Relaxed structures: Ge4SSeTe2

In Ge4SSeTe2, every Ge atom was replaced by Sn or Pb. Each began in the structure of Ge4SSeTe2, and the atoms and the lattice relaxed within its symmetry.

Ge4SSeTe2 (P4/mmm), unstable to distortion according to a learned potential, relaxed in PBEsol (VASP):
{"group": "P4/mmm", "cell": {"a": 4.036, "c": 11.408}, "sites": [["Ge", "1a", 0, 0, 0], ["Ge", "1b", 0, 0, 0.5], ["Ge", "2h", 0.5, 0.5, 0.2408], ["S", "1c", 0.5, 0.5, 0], ["Se", "1d", 0.5, 0.5, 0.5], ["Te", "2g", 0, 0, 0.2496]]}

Sn4SSeTe2 (P4/mmm), unstable to distortion according to a learned potential, relaxed in r2SCAN (VASP):
{"group": "P4/mmm", "cell": {"a": 4.362, "c": 12.337}, "sites": [["S", "1c", 0.5, 0.5, 0], ["Se", "1d", 0.5, 0.5, 0.5], ["Sn", "1a", 0, 0, 0], ["Sn", "1b", 0, 0, 0.5], ["Sn", "2h", 0.5, 0.5, 0.2423], ["Te", "2g", 0, 0, 0.2494]]}

Sn4SSeTe2 (P4/mmm), unstable to distortion according to a learned potential, relaxed in PBEsol (VASP):
{"group": "P4/mmm", "cell": {"a": 4.307, "c": 12.187}, "sites": [["S", "1c", 0.5, 0.5, 0], ["Se", "1d", 0.5, 0.5, 0.5], ["Sn", "1a", 0, 0, 0], ["Sn", "1b", 0, 0, 0.5], ["Sn", "2h", 0.5, 0.5, 0.2418], ["Te", "2g", 0, 0, 0.2498]]}

Pb4SSeTe2 (P4/mmm), unstable to distortion according to a learned potential, relaxed in r2SCAN (VASP):
{"group": "P4/mmm", "cell": {"a": 4.473, "c": 12.688}, "sites": [["Pb", "1a", 0, 0, 0], ["Pb", "1b", 0, 0, 0.5], ["Pb", "2h", 0.5, 0.5, 0.2432], ["S", "1c", 0.5, 0.5, 0], ["Se", "1d", 0.5, 0.5, 0.5], ["Te", "2g", 0, 0, 0.2493]]}

Pb4SSeTe2 (P4/mmm), unstable to distortion according to a learned potential, relaxed in PBEsol (VASP):
{"group": "P4/mmm", "cell": {"a": 4.414, "c": 12.522}, "sites": [["Pb", "1a", 0, 0, 0], ["Pb", "1b", 0, 0, 0.5], ["Pb", "2h", 0.5, 0.5, 0.2433], ["S", "1c", 0.5, 0.5, 0], ["Se", "1d", 0.5, 0.5, 0.5], ["Te", "2g", 0, 0, 0.2496]]}

Sn4SSeTe2 (P4/mmm), held on the lattice of Ge4SSeTe2, relaxed in r2SCAN (VASP):
{"group": "P4/mmm", "cell": {"a": 4.07, "c": 11.544}, "sites": [["S", "1c", 0.5, 0.5, 0], ["Se", "1d", 0.5, 0.5, 0.5], ["Sn", "1a", 0, 0, 0], ["Sn", "1b", 0, 0, 0.5], ["Sn", "2h", 0.5, 0.5, 0.2426], ["Te", "2g", 0, 0, 0.2504]]}

Sn4SSeTe2 (P4/mmm), held on the lattice of Ge4SSeTe2, relaxed in PBEsol (VASP):
{"group": "P4/mmm", "cell": {"a": 4.031, "c": 11.428}, "sites": [["S", "1c", 0.5, 0.5, 0], ["Se", "1d", 0.5, 0.5, 0.5], ["Sn", "1a", 0, 0, 0], ["Sn", "1b", 0, 0, 0.5], ["Sn", "2h", 0.5, 0.5, 0.2424], ["Te", "2g", 0, 0, 0.2506]]}
